Relaxed structures: Rb4AuBr3

One point defect at a time was put into Rb4AuBr3: Br vacancy (site 2 of 2); Rb vacancy (next to 1 Au and 5 Br); Br interstitial. The perfect cell has 32 atoms. Its lattice was held, and the atoms relaxed.

Rb4AuBr3 (Cmmm), relaxed in r2SCAN:
{"group": "Cmmm", "cell": {"a": 9.829, "b": 13.875, "c": 4.897}, "sites": [["Au", "2c", 0, 0.5, 0.5], ["Br", "2d", 0, 0, 0.5], ["Br", "4e", 0.25, 0.25, 0], ["Rb", "4g", 0.2479, 0, 0], ["Rb", "4j", 0, 0.2492, 0.5]]}

A neutral Br vacancy (site 2 of 2) in Rb4AuBr3 (Cmmm), 32-atom cell, spin-polarized, relaxed in r2SCAN:
{"group": "C2/m", "cell": {"a": 17.004, "b": 19.586, "c": 9.829, "beta": 125.31}, "sites": [["Au", "8j", 0.2484, 0.3755, 0.497], ["Br", "2a", 0, 0, 0], ["Br", "2c", 0, 0, 0.5], ["Br", "2d", 0, 0.5, 0.5], ["Br", "4g", 0, 0.2501, 0], ["Br", "4h", 0, 0.2492, 0.5], ["Br", "8j", 0.2493, 0.1251, 0.0007], ["Rb", "4i", 0.2474, 0, 0.7516], ["Rb", "4i", 0.25, 0, 0.2501], ["Rb", "8j", 0.0002, 0.1249, 0.2493], ["Rb", "8j", 0.0019, 0.3735, 0.7493], ["Rb", "8j", 0.2496, 0.2503, 0.2484]]}

A neutral Br vacancy (site 2 of 2) in Rb4AuBr3 (Cmmm), 32-atom cell, spin-polarized, relaxed in PBEsol:
{"group": "C2/m", "cell": {"a": 16.802, "b": 19.35, "c": 9.713, "beta": 125.32}, "sites": [["Au", "8j", 0.2478, 0.3756, 0.4997], ["Br", "2a", 0, 0, 0], ["Br", "2b", 0, 0.5, 0], ["Br", "2c", 0, 0, 0.5], ["Br", "4g", 0, 0.2483, 0], ["Br", "4h", 0, 0.2505, 0.5], ["Br", "8j", 0.2498, 0.1249, 0.9985], ["Rb", "4i", 0.2466, 0, 0.2421], ["Rb", "4i", 0.2499, 0.5, 0.2507], ["Rb", "8j", 0.0003, 0.1247, 0.2518], ["Rb", "8j", 0.0018, 0.3725, 0.7562], ["Rb", "8j", 0.2493, 0.2504, 0.7503]]}

A neutral Rb vacancy (next to 1 Au and 5 Br) in Rb4AuBr3 (Cmmm), 32-atom cell, spin-polarized, relaxed in r2SCAN:
{"group": "Imm2", "cell": {"a": 9.829, "b": 19.586, "c": 13.875}, "sites": [["Au", "2a", 0, 0, 0.4992], ["Au", "2b", 0, 0.5, 0.4923], ["Au", "4d", 0, 0.2515, 0.5016], ["Br", "2a", 0, 0, 0.0019], ["Br", "2b", 0, 0.5, 0.9848], ["Br", "4d", 0, 0.2516, 0.0022], ["Br", "8e", 0.2356, 0.1316, 0.7515], ["Br", "8e", 0.2464, 0.1238, 0.2488], ["Rb", "2a", 0, 0, 0.2491], ["Rb", "2a", 0, 0, 0.7522], ["Rb", "2b", 0, 0.5, 0.7462], ["Rb", "4d", 0, 0.2548, 0.249], ["Rb", "4d", 0, 0.2556, 0.7545], ["Rb", "8e", 0.2401, 0.126, 0.9962], ["Rb", "8e", 0.2408, 0.3782, 0.0061]]}

A neutral Rb vacancy (next to 1 Au and 5 Br) in Rb4AuBr3 (Cmmm), 32-atom cell, spin-polarized, relaxed in PBEsol:
{"group": "Imm2", "cell": {"a": 9.713, "b": 19.35, "c": 13.71}, "sites": [["Au", "2a", 0, 0, 0.4988], ["Au", "2b", 0, 0.5, 0.4964], ["Au", "4d", 0, 0.2509, 0.5016], ["Br", "2a", 0, 0, 0.0014], ["Br", "2b", 0, 0.5, 0.9849], ["Br", "4d", 0, 0.2514, 0.0022], ["Br", "8e", 0.2352, 0.1321, 0.7511], ["Br", "8e", 0.246, 0.1237, 0.249], ["Rb", "2a", 0, 0, 0.2484], ["Rb", "2a", 0, 0, 0.7521], ["Rb", "2b", 0, 0.5, 0.7465], ["Rb", "4d", 0, 0.2546, 0.2489], ["Rb", "4d", 0, 0.2561, 0.7546], ["Rb", "8e", 0.2403, 0.3781, 0.0059], ["Rb", "8e", 0.2408, 0.1257, 0.9961]]}

A neutral Br interstitial in Rb4AuBr3 (Cmmm), 32-atom cell, spin-polarized, relaxed in r2SCAN:
33
Lattice="9.8289 0 0 -4.9144 -6.9376 -9.7932 4.9144 6.9376 -9.7932" pbc="T T T"
Rb 2.464 0.036 -19.462
Rb 7.379 0.036 -19.462
Au 4.922 0.038 -17.094
Br 9.836 0.045 -17.091
Rb 2.477 0.039 -14.707
Rb 7.367 0.039 -14.707
Br 2.466 -3.437 -14.563
Br 7.378 -3.437 -14.563
Br 7.375 3.515 -14.562
Br 12.297 3.515 -14.562
Br 9.836 0.035 -12.432
Rb 0.007 -3.456 -12.192
Au 4.922 0.049 -12.16
Rb 9.836 3.526 -12.189
Rb 4.922 -3.358 -12.044
Rb 4.922 3.439 -12.026
Br -2.359 -3.399 -9.668
Br 2.373 -3.399 -9.668
Rb 1.882 0.024 -9.729
Rb 7.961 0.024 -9.729
Br 7.481 3.474 -9.665
Br 12.191 3.474 -9.665
Au 4.922 0.151 -9.559
Rb 4.922 -3.377 -7.285
Rb 4.922 3.467 -7.293
Rb 0.007 -3.453 -7.15
Rb 9.836 3.525 -7.151
Br 9.836 0.034 -6.99
Br 4.922 0.05 -6.898
Rb 2.412 0.039 -4.623
Rb 7.431 0.039 -4.623
Au 4.922 0.037 -2.282
Br 9.836 0.042 -2.224

A neutral Br interstitial in Rb4AuBr3 (Cmmm), 32-atom cell, spin-polarized, relaxed in PBEsol:
33
Lattice="9.713 0 0 -4.8565 -6.855 -9.6751 4.8565 6.855 -9.6751" pbc="T T T"
Rb 2.437 0.035 -19.224
Rb 7.29 0.035 -19.224
Au 4.864 0.037 -16.89
Br 9.72 0.046 -16.873
Rb 2.472 0.04 -14.524
Rb 7.255 0.04 -14.524
Br 2.45 -3.394 -14.396
Br 7.278 -3.394 -14.396
Br 7.277 3.475 -14.395
Br 12.163 3.475 -14.395
Br 9.72 0.034 -12.32
Rb 0.007 -3.422 -12.064
Rb 9.72 3.491 -12.06
Rb 4.864 -3.318 -11.902
Au 4.864 0.05 -11.902
Rb 4.864 3.401 -11.889
Rb 1.866 0.024 -9.665
Rb 7.862 0.024 -9.665
Br -2.333 -3.359 -9.566
Br 2.347 -3.359 -9.566
Br 7.386 3.429 -9.563
Br 12.054 3.429 -9.563
Au 4.864 0.131 -9.306
Rb 4.864 -3.336 -7.202
Rb 4.864 3.43 -7.204
Rb 0.007 -3.408 -7.086
Rb 9.72 3.477 -7.088
Br 9.72 0.034 -6.951
Br 4.864 0.052 -6.724
Rb 2.346 0.04 -4.561
Rb 7.381 0.04 -4.561
Au 4.864 0.036 -2.273
Br 9.72 0.042 -2.178
